HfTiS4 (C2/m)

The starting structure is a calculated one from the Alexandria database (agm002182831).

Method
Structure relaxed by HSE06+D3 in the program VASP. Relaxed separately: r2SCAN+D3(BJ) (our DFT code) and the machine-learned potential PET-MAD-S 1.6+D3(BJ).

Computing times, on virtual CPUs of a shared AMD EPYC server
Method | k-points | One run
HSE06+D3 (VASP) | 4×3×4 | not given
r2SCAN+D3(BJ) (our DFT code) | 7×5×7 | 56 s on 1 CPU
SCAN+rVV10 (VASP) | 7×5×7 | not given
r2SCAN+rVV10 (our DFT code) | 7×5×7 | 26 s on 1 CPU
HISS (our DFT code) | 4×3×4 | 56 s on 1 CPU
PET-MAD-S 1.6+D3(BJ) | n/a | under 1 s on 1 CPU
One run is the wall time to compute the 6-atom cell from scratch, at fixed geometry with those k-points, plus any analysis of its bands, orbitals and charges, which differs between methods. Semilocal runs correct the energies, forces and stresses of HSE06+D3 (VASP) and HISS (our DFT code) for a coarse k-mesh, and a single run's time leaves them out.

The formation energy's elemental references include the S8 molecule. HSE06+D3 (VASP): In tests on layered crystals, this functional mostly had a layer's own lattice within 1%, but put the layers 2 to 3% too far apart. The HSE06+D3 k-mesh is coarse, which can put its gap about 0.05 eV off.

Properties
Property | Method and value
Band gap (eV) | HSE06+D3 gives 1.14, r2SCAN+D3(BJ) gives 0.55
Formation energy (eV/atom) | r2SCAN+D3(BJ) gives −1.722, PET-MAD-S 1.6+D3(BJ) gives −1.741
Volume per atom (Å³) | HSE06+D3 gives 21.03, r2SCAN+D3(BJ) gives 20.75, PET-MAD-S 1.6+D3(BJ) gives 20.67
Bulk modulus (GPa) | PET-MAD-S 1.6+D3(BJ) gives 42
Harmonic-mean hole mass (m_e) | r2SCAN+D3(BJ) gives 0.65
Shear modulus (GPa) | PET-MAD-S 1.6+D3(BJ) gives 27

In HSE06+D3 the gap is direct; the valence edge is mainly S p; the conduction edge is mainly Ti d. SCAN+rVV10 in the program VASP disagrees on the harmonic-mean hole mass, giving 0.30 m_e. The hybrid HISS in our DFT code disagrees on the harmonic-mean hole mass, giving 0.33 m_e.

Stability
At 0 K, rVV10 in our DFT code finds it unstable, with imaginary vibration at the zone centre (down to 102i cm⁻¹).

Structure
Monoclinic, C2/m (No. 12), with a = 13.297 Å, b = 3.509 Å, c = 6.074 Å, β = 117.0°
S 4i (0.1181, 0, 0.773), 4i (0.6209, 0, 0.298)
Ti 2d (0, 1/2, 1/2)
Hf 2a (0, 0, 0)